Relaxed structures: Zr4V2C3N3

In Zr4V2C3N3, one V atom in 6 (next to 3 C and 3 N) was replaced by Mn or Ni. All runs used one cell of 36 atoms, in which the atoms and the lattice relaxed.

Zr4V2C3N3 (P3m1), spin-polarized, relaxed in PBEsol:
{"group": "P3m1", "cell": {"a": 3.181, "c": 15.171}, "sites": [["C", "1a", 0, 0, 0.0132], ["C", "1a", 0, 0, 0.4748], ["C", "1b", "1/3", "2/3", 0.6569], ["N", "1b", "1/3", "2/3", 0.1884], ["N", "1c", "2/3", "1/3", 0.3283], ["N", "1c", "2/3", "1/3", 0.8336], ["V", "1a", 0, 0, 0.2692], ["V", "1b", "1/3", "2/3", 0.4012], ["Zr", "1a", 0, 0, 0.7444], ["Zr", "1b", "1/3", "2/3", 0.9243], ["Zr", "1c", "2/3", "1/3", 0.1014], ["Zr", "1c", "2/3", "1/3", 0.5643]]}

Mn substituting for V (next to 3 C and 3 N) in Zr4V2C3N3 (P3m1), 1 in 6, spin-polarized, relaxed in PBEsol:
{"group": "P31m", "cell": {"a": 5.521, "c": 15.139}, "sites": [["C", "1a", 0, 0, 0.6563], ["C", "2b", "1/3", "2/3", 0.6565], ["C", "3c", 0, 0.3267, 0.4728], ["C", "3c", 0, 0.3331, 0.0131], ["Mn", "1a", 0, 0, 0.4149], ["N", "1a", 0, 0, 0.1887], ["N", "2b", "1/3", "2/3", 0.1867], ["N", "3c", 0, 0.6395, 0.3243], ["N", "3c", 0, 0.6664, 0.8334], ["V", "2b", "1/3", "2/3", 0.4005], ["V", "3c", 0, 0.2914, 0.2732], ["Zr", "1a", 0, 0, 0.9243], ["Zr", "2b", "1/3", "2/3", 0.9239], ["Zr", "3c", 0, 0.3327, 0.7439], ["Zr", "3c", 0, 0.6632, 0.1018], ["Zr", "3c", 0, 0.6648, 0.5643]]}

Ni substituting for V (next to 3 C and 3 N) in Zr4V2C3N3 (P3m1), 1 in 6, spin-polarized, relaxed in PBEsol:
{"group": "P31m", "cell": {"a": 5.538, "c": 15.111}, "sites": [["C", "1a", 0, 0, 0.3437], ["C", "2b", "1/3", "2/3", 0.3435], ["C", "3c", 0, 0.662, 0.5279], ["C", "3c", 0, 0.6665, 0.9871], ["N", "1a", 0, 0, 0.8104], ["N", "2b", "1/3", "2/3", 0.815], ["N", "3c", 0, 0.3333, 0.1667], ["N", "3c", 0, 0.3742, 0.6798], ["Ni", "1a", 0, 0, 0.5738], ["V", "2b", "1/3", "2/3", 0.598], ["V", "3c", 0, 0.7108, 0.7248], ["Zr", "1a", 0, 0, 0.0758], ["Zr", "2b", "1/3", "2/3", 0.0764], ["Zr", "3c", 0, 0.3341, 0.4359], ["Zr", "3c", 0, 0.3369, 0.8981], ["Zr", "3c", 0, 0.6666, 0.2566]]}
